Relaxed structures from a DFT study of As on Mo's site in MoTe2 (P63/mmc)

They can include metastable forms and reference structures, such as a clean host or a free molecule. Learned potentials proposed many of the starting structures, and made any amorphous part.

A periodic cell (AsMo37Te76, charge -2, net moment 1 μB), relaxed in r2SCAN+rVV10:
114
Lattice="-12.3977 -9.2029 0 -14.1688 6.1353 0 -7.0844 0 -14.1809" pbc="T T T"
Te -17.552 -8.35 -12.544
Te -19.554 -4.888 -12.546
Te -21.279 -1.939 -12.463
Te -17.637 4.029 -12.467
Te -23.007 -5.153 -12.388
Te -26.536 -5.139 -12.427
Te -15.966 -5.131 -12.437
Te -28.292 -2.075 -12.44
Te -24.779 -2.052 -12.429
Te -14.193 -2.069 -12.422
Te -10.683 -2.066 -12.442
Te -17.719 -2.003 -12.442
Te -26.592 1 -12.433
Te -15.938 1.001 -12.445
Te -12.439 0.987 -12.442
Te -23.056 1.063 -12.425
Te -19.49 1.06 -12.429
Te -21.284 4.125 -12.391
Te -8.86 1.019 -12.28
Mo -15.888 -7.208 -10.651
As -18.725 -6.717 -10.702
Mo -17.73 -4.026 -10.65
Mo -28.308 -4.119 -10.636
Mo -24.787 -4.094 -10.631
Mo -14.194 -4.119 -10.635
Mo -21.296 -3.924 -10.643
Mo -8.97 -1.088 -10.606
Mo -26.55 -1.042 -10.633
Mo -23.038 -0.974 -10.631
Mo -19.492 -0.982 -10.637
Mo -15.952 -1.018 -10.632
Mo -12.433 -1.043 -10.62
Mo -24.856 2.039 -10.628
Mo -17.681 2.025 -10.634
Mo -14.195 2.009 -10.63
Mo -10.738 1.977 -10.606
Mo -21.27 2.059 -10.63
Mo -19.368 4.996 -10.643
Te -23.002 -5.133 -8.866
Te -15.979 -5.138 -8.854
Te -21.263 4.12 -8.862
Te -17.611 -8.324 -8.795
Te -12.431 -5.139 -8.83
Te -19.561 -4.952 -8.792
Te -28.313 -2.071 -8.838
Te -24.782 -2.052 -8.834
Te -14.203 -2.076 -8.837
Te -10.695 -2.08 -8.794
Te -21.272 -1.951 -8.81
Te -17.728 -2.022 -8.836
Te -8.982 0.95 -8.77
Te -15.945 1.001 -8.818
Te -12.458 0.985 -8.796
Te -23.053 1.06 -8.834
Te -19.487 1.054 -8.838
Te -17.644 4.039 -8.811
Te -14.142 4.068 -8.837
Te -8.853 -1.026 -5.356
Te -10.629 2.047 -5.356
Te -19.48 -7.159 -5.348
Te -15.937 -7.158 -5.341
Te -12.398 -7.159 -5.333
Te -24.797 -4.091 -5.339
Te -21.256 -4.087 -5.344
Te -17.708 -4.093 -5.343
Te -14.171 -4.09 -5.338
Te -10.63 -4.093 -5.342
Te -23.028 -1.023 -5.34
Te -19.48 -1.021 -5.343
Te -15.939 -1.021 -5.339
Te -12.4 -1.023 -5.343
Te -5.31 -1.023 -5.34
Te -21.253 2.046 -5.346
Te -17.711 2.048 -5.337
Te -14.172 2.051 -5.339
Te -15.94 5.117 -5.337
Mo -8.86 1.019 -3.558
Mo -14.171 -8.18 -3.536
Mo -23.024 -5.114 -3.543
Mo -19.482 -5.11 -3.548
Mo -15.941 -5.116 -3.541
Mo -12.398 -5.111 -3.538
Mo -8.853 -5.112 -3.547
Mo -24.794 -2.047 -3.537
Mo -21.253 -2.043 -3.545
Mo -17.71 -2.047 -3.544
Mo -14.17 -2.044 -3.541
Mo -10.624 -2.045 -3.549
Mo -7.084 -2.047 -3.545
Mo -19.482 1.023 -3.544
Mo -15.94 1.024 -3.541
Mo -12.398 1.026 -3.548
Mo -5.31 1.022 -3.544
Mo -17.709 4.093 -3.539
Mo -14.173 4.092 -3.54
Te -12.395 -1.019 -1.75
Te -8.855 -1.02 -1.753
Te -10.624 2.04 -1.753
Te -7.089 2.044 -1.755
Te -15.941 -7.16 -1.734
Te -12.398 -7.158 -1.738
Te -24.795 -4.096 -1.744
Te -21.251 -4.09 -1.748
Te -17.713 -4.094 -1.744
Te -14.173 -4.088 -1.744
Te -10.621 -4.087 -1.748
Te -7.084 -4.09 -1.747
Te -23.022 -1.018 -1.745
Te -19.48 -1.023 -1.748
Te -15.943 -1.02 -1.745
Te -5.316 -1.021 -1.744
Te -17.712 2.046 -1.745
Te -14.168 2.046 -1.743
Te -15.941 5.118 -1.732

A periodic cell (AsMo37Te76, net moment 1 μB), relaxed in r2SCAN+rVV10:
114
Lattice="-12.3977 -9.2029 0 -14.1688 6.1353 0 -7.0844 0 -14.1809" pbc="T T T"
Te -19.553 -4.837 -12.552
Te -31.672 -2.243 -12.558
Te -15.92 -5.105 -12.467
Te -28.268 -2.062 -12.465
Te -17.686 -1.989 -12.462
Te -21.277 -1.918 -12.464
Te -17.614 4.013 -12.47
Te -26.528 -5.128 -12.419
Te -23.019 -5.126 -12.408
Te -24.775 -2.032 -12.43
Te -14.151 -2.045 -12.417
Te -10.646 -2.032 -12.432
Te -26.56 1.023 -12.438
Te -15.903 1.002 -12.444
Te -12.393 1.007 -12.432
Te -23.04 1.077 -12.428
Te -19.468 1.052 -12.426
Te -21.268 4.107 -12.406
Te -8.702 1.113 -12
As -18.617 -6.661 -10.778
Mo -15.853 -7.182 -10.673
Mo -17.685 -4.01 -10.671
Mo -21.308 -3.927 -10.657
Mo -19.367 4.987 -10.658
Mo -28.309 -4.097 -10.642
Mo -24.775 -4.073 -10.629
Mo -14.163 -4.104 -10.641
Mo -8.922 -1.123 -10.566
Mo -26.551 -1.021 -10.637
Mo -23.033 -0.955 -10.632
Mo -19.466 -1.001 -10.642
Mo -15.932 -1.021 -10.631
Mo -12.389 -1.015 -10.608
Mo -17.655 2.018 -10.636
Mo -14.163 2.016 -10.622
Mo -10.746 2.045 -10.567
Mo -24.827 2.064 -10.623
Mo -21.249 2.061 -10.629
Te -17.627 -8.33 -8.871
Te -15.95 -5.125 -8.859
Te -19.572 -4.971 -8.873
Te -23.014 -5.074 -8.834
Te -12.41 -5.123 -8.83
Te -28.311 -2.054 -8.833
Te -14.175 -2.066 -8.836
Te -10.685 -2.083 -8.765
Te -24.783 -2.025 -8.835
Te -17.705 -2.032 -8.829
Te -21.264 -1.943 -8.823
Te -19.461 1.036 -8.844
Te -15.923 1 -8.817
Te -12.455 0.999 -8.764
Te -8.966 0.959 -8.806
Te -23.033 1.066 -8.828
Te -17.63 4.035 -8.821
Te -21.218 4.087 -8.835
Te -14.143 4.088 -8.843
Te -8.853 -1.021 -5.35
Te -19.476 -7.158 -5.347
Te -15.939 -7.157 -5.343
Te -12.395 -7.155 -5.34
Te -24.798 -4.088 -5.34
Te -21.251 -4.086 -5.349
Te -17.709 -4.093 -5.345
Te -14.171 -4.09 -5.338
Te -10.63 -4.093 -5.342
Te -23.026 -1.022 -5.344
Te -19.479 -1.02 -5.346
Te -15.939 -1.021 -5.342
Te -12.402 -1.024 -5.342
Te -5.305 -1.02 -5.343
Te -21.25 2.044 -5.349
Te -17.709 2.048 -5.341
Te -10.623 2.044 -5.349
Te -14.172 2.051 -5.34
Te -15.937 5.115 -5.341
Mo -23.021 -5.113 -3.552
Mo -8.851 -5.11 -3.551
Mo -21.251 -2.043 -3.55
Mo -10.625 -2.043 -3.551
Mo -7.081 -2.045 -3.553
Mo -12.398 1.025 -3.55
Mo -8.852 1.022 -3.552
Mo -14.167 -8.178 -3.547
Mo -19.481 -5.112 -3.55
Mo -15.942 -5.117 -3.541
Mo -12.398 -5.112 -3.54
Mo -24.793 -2.044 -3.541
Mo -17.71 -2.046 -3.548
Mo -14.171 -2.043 -3.543
Mo -19.48 1.025 -3.549
Mo -15.94 1.024 -3.544
Mo -5.308 1.024 -3.544
Mo -17.706 4.094 -3.542
Mo -14.171 4.093 -3.54
Te -24.79 -4.095 -1.751
Te -21.252 -4.089 -1.754
Te -10.619 -4.087 -1.753
Te -7.081 -4.088 -1.753
Te -23.019 -1.016 -1.753
Te -19.48 -1.021 -1.752
Te -12.395 -1.02 -1.752
Te -8.852 -1.022 -1.756
Te -5.314 -1.022 -1.751
Te -10.624 2.043 -1.757
Te -7.084 2.046 -1.752
Te -15.933 -7.162 -1.741
Te -12.398 -7.158 -1.743
Te -17.714 -4.091 -1.748
Te -14.173 -4.087 -1.748
Te -15.944 -1.02 -1.747
Te -17.711 2.047 -1.749
Te -14.168 2.045 -1.747
Te -15.939 5.123 -1.74

A periodic cell (AsMo37Te76, charge -3), relaxed in r2SCAN+rVV10:
114
Lattice="-12.3977 -9.2029 0 -14.1688 6.1353 0 -7.0844 0 -14.1809" pbc="T T T"
Te -17.505 -8.216 -12.515
Te -28.246 -2.085 -12.473
Te -21.245 -2.008 -12.452
Te -17.727 -2.005 -12.461
Te -15.957 1.019 -12.453
Te -12.475 0.985 -12.464
Te -9.05 0.986 -12.506
Te -26.539 -5.134 -12.428
Te -22.996 -5.123 -12.413
Te -15.983 -5.132 -12.391
Te -19.486 -5.042 -12.429
Te -24.752 -2.051 -12.429
Te -14.21 -2.07 -12.432
Te -10.675 -2.072 -12.434
Te -26.587 0.998 -12.432
Te -23.033 1.049 -12.434
Te -19.492 1.054 -12.428
Te -21.261 4.127 -12.423
Te -17.677 4.075 -12.434
As -19.468 -8.04 -10.632
Mo -15.761 -7.218 -10.635
Mo -28.301 -4.098 -10.636
Mo -24.773 -4.098 -10.637
Mo -14.181 -4.106 -10.637
Mo -21.28 -3.997 -10.639
Mo -17.715 -3.975 -10.638
Mo -26.533 -1.059 -10.636
Mo -23.001 -0.98 -10.637
Mo -19.481 -0.992 -10.638
Mo -15.969 -0.997 -10.638
Mo -12.441 -1.04 -10.637
Mo -8.938 -1.049 -10.635
Mo -24.828 2.027 -10.636
Mo -17.696 2.036 -10.637
Mo -14.202 2.011 -10.637
Mo -10.787 2.015 -10.637
Mo -21.267 2.074 -10.636
Mo -19.416 5.093 -10.635
Te -22.995 -5.122 -8.864
Te -15.983 -5.129 -8.881
Te -19.487 -5.045 -8.851
Te -17.504 -8.218 -8.753
Te -12.418 -5.137 -8.84
Te -28.245 -2.085 -8.798
Te -24.751 -2.052 -8.843
Te -14.209 -2.068 -8.843
Te -10.677 -2.072 -8.837
Te -21.244 -2.009 -8.825
Te -17.727 -2.005 -8.815
Te -23.033 1.048 -8.838
Te -15.957 1.016 -8.824
Te -12.474 0.984 -8.81
Te -9.052 0.986 -8.762
Te -19.492 1.051 -8.846
Te -21.259 4.126 -8.847
Te -17.676 4.072 -8.838
Te -14.14 4.068 -8.845
Te -19.481 -7.158 -5.355
Te -21.254 -4.087 -5.359
Te -17.709 -4.09 -5.36
Te -15.934 -7.152 -5.341
Te -12.395 -7.154 -5.335
Te -24.796 -4.086 -5.347
Te -14.166 -4.089 -5.346
Te -10.631 -4.092 -5.338
Te -23.026 -1.021 -5.341
Te -19.482 -1.021 -5.347
Te -15.935 -1.024 -5.342
Te -12.396 -1.029 -5.341
Te -8.854 -1.028 -5.343
Te -5.314 -1.025 -5.346
Te -21.255 2.045 -5.345
Te -17.713 2.045 -5.342
Te -14.17 2.047 -5.345
Te -10.629 2.047 -5.347
Te -15.94 5.113 -5.343
Mo -19.481 -5.108 -3.559
Mo -17.71 -2.048 -3.551
Mo -8.856 1.022 -3.552
Mo -5.313 1.022 -3.55
Mo -14.168 -8.18 -3.542
Mo -23.025 -5.11 -3.548
Mo -15.938 -5.104 -3.546
Mo -12.4 -5.107 -3.534
Mo -8.854 -5.11 -3.544
Mo -24.792 -2.045 -3.54
Mo -21.252 -2.046 -3.548
Mo -14.167 -2.05 -3.541
Mo -10.624 -2.048 -3.54
Mo -7.083 -2.049 -3.543
Mo -19.484 1.024 -3.544
Mo -15.939 1.024 -3.545
Mo -12.399 1.023 -3.548
Mo -17.711 4.091 -3.544
Mo -14.168 4.09 -3.546
Te -21.25 -4.094 -1.753
Te -19.478 -1.025 -1.751
Te -10.626 2.045 -1.753
Te -7.085 2.05 -1.758
Te -15.944 -7.152 -1.75
Te -12.397 -7.157 -1.738
Te -24.796 -4.092 -1.745
Te -17.714 -4.091 -1.749
Te -14.169 -4.09 -1.731
Te -10.627 -4.091 -1.732
Te -7.085 -4.092 -1.739
Te -23.019 -1.021 -1.745
Te -15.942 -1.024 -1.748
Te -12.397 -1.021 -1.744
Te -8.852 -1.02 -1.748
Te -5.313 -1.02 -1.746
Te -17.712 2.045 -1.748
Te -14.167 2.046 -1.746
Te -15.938 5.112 -1.745

A periodic cell (AsMo37Te76, charge -2, net moment 1 μB), relaxed in r2SCAN+rVV10:
114
Lattice="-12.3977 -9.2029 0 -14.1688 6.1353 0 -7.0844 0 -14.1809" pbc="T T T"
Te -17.578 -8.298 -12.498
Te -19.541 -4.895 -12.506
Te -10.675 -2.041 -12.456
Te -21.261 -1.917 -12.454
Te -12.437 1.02 -12.459
Te -17.632 4.067 -12.455
Te -26.524 -5.106 -12.427
Te -22.984 -5.111 -12.393
Te -15.956 -5.104 -12.42
Te -28.289 -2.042 -12.424
Te -24.765 -2.024 -12.43
Te -17.708 -1.988 -12.434
Te -14.181 -2.041 -12.422
Te -26.581 1.029 -12.431
Te -15.932 1.035 -12.441
Te -8.932 0.998 -12.428
Te -23.044 1.089 -12.423
Te -19.477 1.083 -12.428
Te -21.26 4.148 -12.398
Mo -15.876 -7.176 -10.626
As -18.72 -6.685 -10.614
Mo -28.294 -4.092 -10.63
Mo -24.772 -4.065 -10.633
Mo -14.176 -4.088 -10.63
Mo -17.714 -4.001 -10.626
Mo -21.27 -3.899 -10.63
Mo -8.95 -1.053 -10.637
Mo -26.528 -1.012 -10.63
Mo -23.02 -0.951 -10.631
Mo -19.474 -0.954 -10.63
Mo -15.938 -0.988 -10.632
Mo -12.415 -1.005 -10.634
Mo -14.18 2.041 -10.632
Mo -10.721 2.001 -10.639
Mo -24.842 2.072 -10.63
Mo -21.254 2.087 -10.631
Mo -17.675 2.057 -10.631
Mo -19.362 5.031 -10.629
Te -22.986 -5.115 -8.875
Te -8.896 1.023 -8.896
Te -21.263 4.149 -8.866
Te -15.952 -5.102 -8.835
Te -12.41 -5.106 -8.828
Te -28.285 -2.043 -8.835
Te -24.763 -2.025 -8.832
Te -17.705 -1.983 -8.827
Te -14.178 -2.039 -8.841
Te -10.673 -2.038 -8.811
Te -21.261 -1.915 -8.806
Te -15.93 1.035 -8.822
Te -12.431 1.021 -8.811
Te -23.042 1.088 -8.839
Te -19.477 1.084 -8.833
Te -17.629 4.064 -8.805
Te -14.124 4.096 -8.835
Te -17.562 -8.305 -8.746
Te -19.539 -4.88 -8.74
Te -8.856 -1.022 -5.356
Te -10.625 2.043 -5.357
Te -19.481 -7.158 -5.348
Te -15.936 -7.157 -5.337
Te -12.4 -7.16 -5.331
Te -24.795 -4.091 -5.343
Te -21.258 -4.085 -5.343
Te -17.706 -4.091 -5.341
Te -14.17 -4.09 -5.337
Te -10.63 -4.092 -5.341
Te -23.027 -1.022 -5.339
Te -19.48 -1.02 -5.34
Te -15.939 -1.022 -5.338
Te -12.399 -1.025 -5.342
Te -5.311 -1.024 -5.34
Te -21.255 2.045 -5.343
Te -17.711 2.046 -5.338
Te -14.17 2.048 -5.341
Te -15.94 5.116 -5.336
Mo -8.858 1.02 -3.554
Mo -14.173 -8.182 -3.531
Mo -23.025 -5.115 -3.545
Mo -19.483 -5.109 -3.548
Mo -15.94 -5.114 -3.539
Mo -12.399 -5.111 -3.537
Mo -8.857 -5.112 -3.544
Mo -24.794 -2.048 -3.539
Mo -21.254 -2.041 -3.543
Mo -17.711 -2.046 -3.542
Mo -14.17 -2.045 -3.54
Mo -10.625 -2.045 -3.547
Mo -7.086 -2.045 -3.546
Mo -19.483 1.023 -3.542
Mo -15.94 1.024 -3.541
Mo -12.397 1.025 -3.548
Mo -5.312 1.023 -3.544
Mo -17.71 4.091 -3.539
Mo -14.169 4.091 -3.543
Te -8.854 -1.02 -1.751
Te -10.623 2.042 -1.751
Te -7.087 2.046 -1.753
Te -15.943 -7.158 -1.732
Te -12.397 -7.159 -1.736
Te -24.794 -4.095 -1.743
Te -21.252 -4.09 -1.747
Te -17.711 -4.093 -1.741
Te -14.171 -4.089 -1.74
Te -10.624 -4.088 -1.744
Te -7.085 -4.09 -1.746
Te -23.024 -1.021 -1.743
Te -19.48 -1.022 -1.744
Te -15.941 -1.02 -1.743
Te -12.394 -1.02 -1.748
Te -5.316 -1.023 -1.745
Te -17.711 2.045 -1.744
Te -14.166 2.046 -1.743
Te -15.939 5.111 -1.73

A periodic cell (AsMo17Te36, charge -2, net moment 1 μB), relaxed in r2SCAN+rVV10 with forces of up to 0.12 eV/Å left:
54
Lattice="10.6266 0 0 5.3133 9.2029 0 0 0 14.1809" pbc="T T T"
Te 12.411 7.16 1.649
Te 1.887 0.946 1.737
Te 8.822 0.949 1.735
Te 5.374 0.994 1.651
Te 7.122 4.086 1.744
Te 10.664 4.189 1.696
Te 8.938 7.143 1.706
Te 3.541 4.056 1.767
Te 5.358 7.152 1.767
Mo 3.724 1.974 3.528
Mo 6.997 2.039 3.524
As 10.648 2.162 3.549
Mo 5.336 5.091 3.528
Mo 8.877 5.165 3.53
Mo 12.43 5.237 3.53
Mo 7.225 8.1 3.526
Mo 14.092 8.053 3.527
Mo 10.695 8.183 3.529
Te 1.895 0.942 5.319
Te 8.822 0.949 5.317
Te 3.542 4.056 5.293
Te 7.119 4.084 5.311
Te 5.359 7.152 5.288
Te 5.379 0.993 5.405
Te 10.662 4.19 5.372
Te 8.936 7.145 5.353
Te 12.412 7.159 5.411
Te 3.539 2.042 8.84
Te 7.085 2.043 8.843
Te 10.625 2.041 8.843
Te 5.31 5.111 8.84
Te 8.852 5.109 8.841
Te 12.396 5.106 8.842
Te 7.08 8.174 8.835
Te 14.168 8.18 8.836
Te 10.623 8.182 8.85
Mo 1.778 1.016 10.636
Mo 5.313 1.034 10.643
Mo 8.855 1.019 10.638
Mo 3.542 4.087 10.639
Mo 7.086 4.091 10.637
Mo 10.626 4.095 10.64
Mo 5.314 7.16 10.639
Mo 8.849 7.156 10.637
Mo 12.407 7.155 10.636
Te 3.534 2.041 12.44
Te 7.089 2.043 12.439
Te 10.625 2.04 12.433
Te 5.311 5.11 12.438
Te 8.849 5.109 12.436
Te 12.397 5.108 12.433
Te 7.083 8.178 12.44
Te 10.625 8.175 12.426
Te 14.168 8.18 12.437

A periodic cell (AsMo17Te36, charge +1, net moment 2 μB), relaxed in HSE06:
54
Lattice="10.6266 0 0 5.3133 9.2029 0 0 0 14.1809" pbc="T T T"
Te 1.938 0.84 1.663
Te 5.342 1.009 1.717
Te 10.551 4.333 1.661
Te 8.919 7.2 1.677
Te 12.396 7.199 1.727
Te 3.544 4.096 1.758
Te 7.081 4.057 1.786
Te 5.281 7.16 1.786
Te 9.005 1.105 2.22
As 11.484 2.546 3.428
Mo 3.62 2.015 3.524
Mo 5.33 5.114 3.541
Mo 8.793 5.246 3.52
Mo 12.401 5.191 3.524
Mo 7.163 8.051 3.518
Mo 6.931 2.032 3.606
Mo 14.09 8.048 3.611
Mo 10.63 8.194 3.553
Te 1.831 0.871 5.291
Te 8.718 0.938 5.348
Te 3.528 4.085 5.295
Te 7.081 4.104 5.321
Te 10.523 4.217 5.297
Te 5.327 7.135 5.324
Te 5.252 0.999 5.414
Te 12.339 7.121 5.405
Te 8.886 7.18 5.38
Te 3.533 2.043 8.859
Te 7.084 2.041 8.854
Te 10.624 2.044 8.858
Te 5.308 5.109 8.858
Te 8.854 5.109 8.863
Te 12.392 5.106 8.859
Te 7.079 8.18 8.864
Te 10.622 8.179 8.862
Te 14.167 8.181 8.852
Mo 1.769 1.027 10.633
Mo 5.315 1.03 10.625
Mo 8.858 1.025 10.622
Mo 3.543 4.092 10.627
Mo 7.084 4.088 10.627
Mo 10.628 4.09 10.633
Mo 5.311 7.159 10.628
Mo 8.856 7.16 10.631
Mo 12.403 7.16 10.625
Te 3.54 2.045 12.398
Te 7.087 2.039 12.398
Te 10.616 2.04 12.402
Te 5.309 5.109 12.398
Te 8.847 5.108 12.396
Te 12.398 5.112 12.397
Te 7.076 8.177 12.398
Te 10.628 8.181 12.392
Te 14.164 8.185 12.398

A periodic cell (AsMo17Te36, net moment 1 μB), relaxed in HSE06:
54
Lattice="10.6266 0 0 5.3133 9.2029 0 0 0 14.1809" pbc="T T T"
Te 1.948 0.851 1.631
Te 10.568 4.335 1.63
Te 5.355 1.016 1.724
Te 8.928 7.204 1.699
Te 12.411 7.206 1.735
Te 3.539 4.09 1.76
Te 7.09 4.063 1.804
Te 5.292 7.164 1.803
Te 9.036 1.123 2.236
As 11.459 2.53 3.396
Mo 3.608 2.003 3.519
Mo 5.317 5.104 3.542
Mo 8.834 5.234 3.515
Mo 12.386 5.184 3.518
Mo 7.175 8.091 3.514
Mo 6.95 2.026 3.615
Mo 14.097 8.068 3.62
Mo 10.648 8.203 3.553
Te 1.824 0.884 5.297
Te 3.52 4.08 5.285
Te 7.095 4.118 5.309
Te 10.532 4.203 5.302
Te 5.345 7.137 5.312
Te 8.716 0.934 5.386
Te 5.25 1.003 5.414
Te 12.345 7.115 5.404
Te 8.896 7.183 5.355
Te 3.54 2.048 8.86
Te 7.087 2.048 8.853
Te 10.632 2.049 8.859
Te 5.315 5.113 8.857
Te 8.86 5.115 8.863
Te 12.397 5.109 8.859
Te 7.087 8.183 8.863
Te 10.627 8.184 8.861
Te 14.173 8.183 8.851
Mo 1.777 1.029 10.635
Mo 5.321 1.034 10.629
Mo 8.863 1.028 10.621
Mo 3.549 4.096 10.629
Mo 7.09 4.093 10.63
Mo 10.634 4.095 10.636
Mo 5.318 7.162 10.629
Mo 8.863 7.165 10.634
Mo 12.408 7.165 10.625
Te 3.547 2.049 12.401
Te 7.094 2.043 12.401
Te 10.622 2.043 12.403
Te 5.316 5.113 12.402
Te 8.852 5.113 12.401
Te 12.405 5.117 12.399
Te 7.083 8.179 12.401
Te 10.635 8.185 12.397
Te 14.171 8.189 12.399

A periodic cell (AsMo17Te36, charge -1), relaxed in HSE06:
54
Lattice="10.6266 0 0 5.3133 9.2029 0 0 0 14.1809" pbc="T T T"
Te 1.913 0.833 1.627
Te 10.528 4.318 1.627
Te 5.335 1.004 1.728
Te 8.886 7.183 1.717
Te 12.389 7.195 1.743
Te 7.055 4.044 1.797
Te 3.497 4.069 1.756
Te 5.256 7.15 1.799
Te 9.022 1.12 2.259
As 11.414 2.506 3.387
Mo 3.576 1.98 3.51
Mo 5.277 5.084 3.534
Mo 8.798 5.196 3.506
Mo 12.345 5.167 3.51
Mo 7.122 8.085 3.505
Mo 10.616 8.187 3.549
Mo 6.939 2.019 3.609
Mo 14.083 8.069 3.616
Te 1.776 0.867 5.272
Te 3.48 4.059 5.277
Te 7.059 4.097 5.3
Te 10.488 4.171 5.28
Te 5.309 7.122 5.303
Te 8.86 7.165 5.323
Te 5.246 0.993 5.396
Te 12.33 7.117 5.384
Te 8.616 0.882 5.53
Te 3.523 2.036 8.868
Te 7.066 2.042 8.861
Te 10.615 2.038 8.868
Te 5.299 5.104 8.871
Te 8.841 5.104 8.874
Te 12.379 5.1 8.868
Te 7.069 8.169 8.875
Te 10.607 8.173 8.872
Te 14.158 8.167 8.857
Mo 1.762 1.016 10.645
Mo 5.304 1.024 10.641
Mo 8.841 1.015 10.626
Mo 3.53 4.085 10.64
Mo 7.072 4.082 10.646
Mo 10.615 4.086 10.647
Mo 5.299 7.152 10.646
Mo 8.844 7.152 10.649
Mo 12.393 7.155 10.636
Te 3.529 2.038 12.414
Te 7.078 2.03 12.416
Te 10.603 2.031 12.41
Te 5.296 5.102 12.417
Te 8.836 5.101 12.415
Te 12.387 5.107 12.411
Te 7.066 8.169 12.417
Te 10.619 8.175 12.41
Te 14.152 8.182 12.413

A periodic cell (AsMo17Te36, charge -2, net moment 1 μB), relaxed in HSE06:
54
Lattice="10.6266 0 0 5.3133 9.2029 0 0 0 14.1809" pbc="T T T"
Te 1.888 0.864 1.647
Te 10.547 4.282 1.643
Te 5.304 1.004 1.728
Te 8.889 7.187 1.712
Te 12.373 7.164 1.742
Te 3.509 4.072 1.792
Te 7.079 4.055 1.817
Te 5.28 7.161 1.817
Te 8.878 1.032 1.981
Mo 3.56 1.976 3.531
As 11.344 2.47 3.48
Mo 5.29 5.093 3.549
Mo 8.824 5.231 3.537
Mo 12.339 5.152 3.532
Mo 7.162 8.089 3.54
Mo 6.952 1.984 3.578
Mo 14.06 8.093 3.583
Mo 10.627 8.192 3.551
Te 3.495 4.064 5.283
Te 7.084 4.076 5.289
Te 5.3 7.152 5.295
Te 1.832 0.886 5.379
Te 8.699 0.928 5.429
Te 5.264 0.996 5.382
Te 10.535 4.217 5.386
Te 12.345 7.129 5.372
Te 8.884 7.177 5.37
Te 14.162 8.177 8.847
Te 3.534 2.042 8.86
Te 7.076 2.04 8.852
Te 10.618 2.041 8.867
Te 5.308 5.11 8.87
Te 8.845 5.108 8.862
Te 12.389 5.105 8.86
Te 7.074 8.173 8.863
Te 10.617 8.179 8.868
Mo 1.775 1.018 10.638
Mo 5.311 1.032 10.639
Mo 8.841 1.015 10.628
Mo 3.534 4.086 10.636
Mo 7.086 4.083 10.641
Mo 10.621 4.099 10.639
Mo 5.304 7.165 10.642
Mo 8.846 7.153 10.639
Mo 12.404 7.156 10.632
Te 3.534 2.042 12.414
Te 7.083 2.034 12.419
Te 10.613 2.038 12.403
Te 5.305 5.108 12.41
Te 8.844 5.108 12.414
Te 12.394 5.11 12.41
Te 7.075 8.174 12.413
Te 10.624 8.176 12.403
Te 14.157 8.184 12.417

A periodic cell (AsMo17Te36, charge -3), relaxed in HSE06:
54
Lattice="10.6266 0 0 5.3133 9.2029 0 0 0 14.1809" pbc="T T T"
Te 1.975 0.984 1.669
Te 5.347 0.998 1.685
Te 8.688 0.985 1.681
Te 12.383 7.175 1.727
Te 3.49 4.074 1.836
Te 7.065 4.11 1.787
Te 10.609 4.131 1.777
Te 5.314 7.183 1.79
Te 8.881 7.151 1.792
As 10.664 1.166 3.542
Mo 3.701 1.951 3.547
Mo 6.954 2.047 3.541
Mo 5.295 5.138 3.544
Mo 8.828 5.136 3.543
Mo 12.34 5.223 3.543
Mo 7.134 8.201 3.545
Mo 10.667 8.216 3.544
Mo 14.097 8.154 3.548
Te 3.49 4.077 5.253
Te 7.066 4.108 5.296
Te 10.607 4.12 5.303
Te 8.881 7.149 5.296
Te 5.315 7.181 5.304
Te 1.973 0.982 5.417
Te 5.354 0.995 5.403
Te 8.691 0.989 5.408
Te 12.381 7.17 5.363
Te 8.856 5.112 8.848
Te 3.545 2.049 8.863
Te 7.082 2.049 8.867
Te 10.627 2.052 8.864
Te 5.306 5.117 8.852
Te 12.389 5.112 8.854
Te 7.082 8.175 8.862
Te 10.622 8.182 8.864
Te 14.168 8.185 8.856
Mo 1.779 1.027 10.635
Mo 5.313 1.03 10.643
Mo 8.861 1.025 10.637
Mo 3.544 4.097 10.637
Mo 7.083 4.107 10.634
Mo 10.621 4.105 10.641
Mo 8.856 7.15 10.638
Mo 5.31 7.157 10.635
Mo 12.404 7.16 10.634
Te 3.54 2.048 12.416
Te 10.627 2.048 12.412
Te 7.087 2.052 12.412
Te 5.309 5.116 12.42
Te 8.848 5.111 12.428
Te 12.392 5.114 12.419
Te 7.08 8.176 12.409
Te 10.624 8.173 12.411
Te 14.168 8.181 12.413

A periodic cell (AsMo17Te36, charge +1), relaxed in HSE06:
54
Lattice="10.6266 0 0 5.3133 9.2029 0 0 0 14.1809" pbc="T T T"
Te 1.871 0.852 1.719
Te 5.308 1.008 1.671
Te 10.527 4.271 1.714
Te 12.376 7.168 1.683
Te 3.516 4.08 1.81
Te 7.066 4.102 1.772
Te 5.316 7.121 1.769
Te 8.916 7.197 1.779
Te 8.915 1.05 2.186
Mo 3.621 1.942 3.547
As 11.567 2.596 3.536
Mo 8.828 5.178 3.55
Mo 12.335 5.228 3.548
Mo 7.122 8.117 3.547
Mo 6.857 2.086 3.561
Mo 5.335 5.114 3.551
Mo 14.102 7.955 3.561
Mo 10.701 8.235 3.552
Te 8.892 1.039 4.963
Te 3.512 4.078 5.286
Te 7.067 4.108 5.335
Te 5.323 7.118 5.336
Te 8.912 7.195 5.321
Te 1.86 0.855 5.366
Te 5.29 1.006 5.435
Te 10.525 4.253 5.374
Te 12.367 7.156 5.425
Te 3.534 2.044 8.86
Te 7.087 2.039 8.854
Te 10.617 2.039 8.857
Te 5.306 5.107 8.857
Te 8.85 5.11 8.861
Te 12.392 5.106 8.858
Te 7.078 8.176 8.861
Te 10.624 8.181 8.864
Te 14.166 8.184 8.853
Mo 1.766 1.025 10.629
Mo 5.315 1.03 10.627
Mo 8.855 1.023 10.628
Mo 3.539 4.09 10.628
Mo 7.083 4.087 10.627
Mo 10.625 4.088 10.629
Mo 5.309 7.159 10.627
Mo 8.855 7.16 10.628
Mo 12.403 7.159 10.626
Te 3.534 2.043 12.398
Te 7.085 2.04 12.401
Te 10.616 2.04 12.402
Te 5.307 5.108 12.398
Te 8.847 5.11 12.395
Te 12.394 5.109 12.397
Te 7.078 8.176 12.396
Te 10.626 8.179 12.391
Te 14.165 8.182 12.4
